Tetragonal Ba3Tb2O5Cl2 from first principles

The starting structure is a calculated one from the Open Quantum Materials Database.

Method
The DFT code relaxed the cell in PBEsol, with the DFT code's soft PAW datasets, plane waves to 420 eV, Gaussian smearing of 0.02 eV. That geometry also served for the hybrid HSE06.

Computing times, on virtual CPUs of a shared AMD EPYC server
Method | k-points | One run
PBEsol | 6×6×6 | 1.7 min on 1 CPU
r2SCAN | 6×6×6 | 3.8 min on 1 CPU
HSE06 | 3×3×3 | 3.3 min on 2 CPUs
HSEsol | 3×3×3 | 3.2 min on 2 CPUs
One run is the wall time to compute the 12-atom cell from scratch, at fixed geometry with those k-points, plus any analysis of its bands, orbitals and charges, which differs between methods.

PBEsol: Without U the 4f levels lie too near the Fermi level. HSE06: An open 4f shell can settle in one of several states, which need not be the lowest. Bulk Ba3Tb2O5Cl2 was computed with parallel spins. At its relaxed geometry under PBEsol, the lower of two antiparallel starts ends within 15 meV per magnetic atom, so the true order is left open.

Structure
The crystal is tetragonal (I4/mmm). Its primitive cell in POSCAR format:
Ba3Tb2O5Cl2
1.0
-3.1121 0 -3.1121
3.1121 0 -3.1121
-3.1121 -12.3482 0
O Cl Ba Tb
5 2 3 2
Direct
0.5 0.5 0
0.5983 0.9017 0.8034
0.4017 0.0983 0.1966
0.0983 0.4017 0.8034
0.9017 0.5983 0.1966
0.294 0.706 0.412
0.706 0.294 0.588
0 0 0
0.1627 0.8373 0.6746
0.8373 0.1627 0.3254
0.4135 0.5865 0.173
0.5865 0.4135 0.827

Stability
At 0 K, PBEsol finds it unstable, with imaginary vibration at the zone centre (down to 71i cm⁻¹).

Properties
Property | PBEsol | HSE06
Band gap (eV) | 0.18 | 3.52
Formation energy (eV/atom) | −3.051 | n/a
Spin moment per atom (μB) | 1.00 | 1.00
Volume per atom (Å³) | 19.93 | n/a

The PBEsol gap is so narrow that the bands may be crossed or inverted.

Experiment
The measured lattice constant a is 4.43171 Å at 200 K (Besara et al., 2018), while PBEsol gives 4.401 Å. The measured lattice constant c is 24.7652 Å at 200 K (Besara et al., 2018), while PBEsol gives 24.696 Å. The measured volume per atom is 20.27 Å³ at 200 K (Besara et al., 2018), while PBEsol gives 19.93 Å³.